Relaxed structures: InGaP2

In InGaP2, every P atom was replaced by N or As. Each began in the structure of InGaP2, and the atoms and the lattice relaxed within its symmetry.

InGaAs2 (R3m), relaxed in PBEsol (VASP):
{"group": "R3m", "cell": {"a": 4.156, "c": 20.433}, "sites": [["As", "3a", 0, 0, 0.1197], ["As", "3a", 0, 0, 0.6296], ["Ga", "3a", 0, 0, 0], ["In", "3a", 0, 0, 0.5007]]}

InGaAs2 (R3m), held on the lattice of InGaP2, relaxed in PBEsol (VASP):
{"group": "R3m", "cell": {"a": 3.999, "c": 19.68}, "sites": [["As", "3a", 0, 0, 0.1191], ["As", "3a", 0, 0, 0.6302], ["Ga", "3a", 0, 0, 0.9992], ["In", "3a", 0, 0, 0.5015]]}
